Computed properties of CuRhF6 (P-31c)

The starting structure is a calculated one from the Alexandria database (agm005784313).

We optimised the atoms and lattice with plane-wave r2SCAN in VASP, keeping the symmetry. We then ran the hybrid HSE06 (VASP) on the result. For comparison we relaxed it with PBEsol (VASP) and the machine-learned potential MACE-MPA-0.

Computing times, on virtual CPUs of a shared Intel Xeon server
Method | k-points | One run
r2SCAN (VASP) | 8×8×4 | not given
r2SCAN (GPAW) | 8×8×4 | 10 min on 8 CPUs
PBEsol (VASP) | 8×8×4 | not given
HSE06 (VASP) | 5×5×2 | not given
MACE-MPA-0 | n/a | under 1 s on 1 CPU
One run is the wall time to compute the 16-atom cell from scratch, at fixed geometry with those k-points, plus any analysis of its bands, orbitals and charges, which differs between methods.

Bulk CuRhF6 was computed with parallel spins. At its relaxed geometry under PBEsol, one antiparallel start ends about 120 meV per magnetic atom higher, and no other order was tried. That test may not hold for r2SCAN, which finds much larger moments.

Property | r2SCAN | HSE06 | PBEsol | MACE-MPA-0
Band gap (eV) | 0.22 | 0.97 | 0.00 | n/a
Formation energy (eV/atom) | −1.776 | n/a | −1.519 | n/a
Spin moment per atom (μB) | 0.25 | 0.25 | 0.25 | n/a
Volume per atom (Å³) | 11.24 | n/a | 11.42 | 12.68
Bulk modulus (GPa) | n/a | n/a | n/a | 35

The r2SCAN gap is so narrow that the bands may be crossed or inverted. PBEsol+DMFT in the program w2dynamics has no result, as its self-consistent loop didn't settle.

At 0 K, MACE-MPA-0 finds no imaginary vibration in a supercell of 64 atoms.

data_CuRhF6
_symmetry_space_group_name_H-M 'P-31c'
_symmetry_Int_Tables_number 163
_cell_length_a 4.793
_cell_length_b 4.793
_cell_length_c 9.04
_cell_angle_alpha 90
_cell_angle_beta 90
_cell_angle_gamma 120
loop_
_atom_site_label
_atom_site_fract_x
_atom_site_fract_y
_atom_site_fract_z
F1 0.0057 0.3344 0.1242
Cu1 0.3333 0.6667 0.25
Rh1 0 0 0

Cu has 6 F at 1.95 Å; Rh has 6 F at 1.95 Å.